Tetragonal La3Co4Pt2Ge6 from first principles

The starting structure is that of La3Pt2Pd4Ge6 (P4mm), with Pd replaced by Co.

Method
VASP relaxed the atoms and the lattice in PBE, with PBE PAW potentials (Co, Ge_d, La, Pt), a 520 eV cutoff, Gaussian smearing of 0.1 eV and 6×6×1 k-points along the computed cell's own vectors. The spins are collinear and spin–orbit coupling is left out, so no moment has an orbital part. An atom's moment is the part within a sphere round it, so the atoms' moments needn't add up to the cell's. In a test, such moments on V to Ni lay typically 0.2 to 0.4 μB from measured ordered moments. In a test, a search of spin orders like the one below ended with antiparallel spins for three in four known antiferromagnets, and with parallel ones for seven in eight ferromagnets.

Computing times, on virtual CPUs of a shared Intel Xeon server
Method | k-points | Work | Runs | Total CPU time
PBE (VASP) | 6×6×1 | 1 cell of 30 atoms, relaxed | 4 | 15 h
A total includes any relaxation, mostly from another method's geometry, and further runs for band edges, spin states, other properties or references, whose cells and meshes can differ.

The PBE formation energy is against the pure elements, each relaxed by the same method, and has no fitted corrections. In a test on known compounds, such values lay typically 0.05 eV per atom from measured enthalpies, and over 0.18 in one case of ten. It doesn't show whether the crystal is stable against other compounds.

Structure
The crystal is tetragonal (P4mm). Its 30-atom cell in extended XYZ format, in Å:
30
Lattice="4.2492 0 0 0 4.2492 0 0 0 30.0607" pbc="T T T"
Co 0 0 13.81
Co 0 0 23.697
Co 2.125 0 29.97
Co 2.125 0 10.173
Co 2.125 0 20.059
Co 0 2.125 29.97
Co 0 2.125 10.173
Co 0 2.125 20.059
Ge 2.125 0 5.053
Ge 2.125 0 14.934
Ge 2.125 0 24.817
Ge 0 2.125 5.053
Ge 0 2.125 14.934
Ge 0 2.125 24.817
Ge 2.125 2.125 9.051
Ge 2.125 2.125 18.949
Ge 2.125 2.125 28.846
Ge 0 0 1.042
Ge 0 0 11.368
Ge 0 0 21.256
La 2.125 2.125 2.377
La 2.125 2.125 12.556
La 2.125 2.125 22.441
La 0 0 7.733
La 0 0 17.603
La 0 0 27.485
Pt 2.125 2.125 6.486
Pt 2.125 2.125 16.378
Pt 2.125 2.125 26.267
Pt 0 0 3.615

Spin moments in μB, in the same order of atoms:
PBE: −0.03 −0.02 0.55 0.50 0.53 0.55 0.50 0.53 0.00 0.00 0.00 0.00 0.00 0.00 −0.02 −0.02 −0.02 −0.02 −0.02 −0.01 −0.01 −0.01 −0.01 −0.01 −0.01 −0.01 −0.01 0.00 −0.01 −0.01

Results
Property | Method and value
Net spin moment of the 30-atom cell | PBE gives 2.77 μB
Formation energy | PBE gives −0.692 eV/atom
Volume | PBE gives 18.09 Å³ per atom

In PBE the state given has parallel spins, and no gap or one of under 0.1 eV. Its spins started with sizes of 2.5 μB on Co. The crystal was first relaxed from a start with parallel spins, and two other patterns of signs were then tried at that geometry. The first state is the one given. The nearest other had antiparallel spins that don't cancel, with a net moment of 0.94 μB for this cell, and lay within 1 meV per atom of Co of it, above or below. So small a difference leaves the true order open. The relaxation kept the symmetry of the atoms and their starting spins. Any distortions of under 0.02 Å were then averaged out.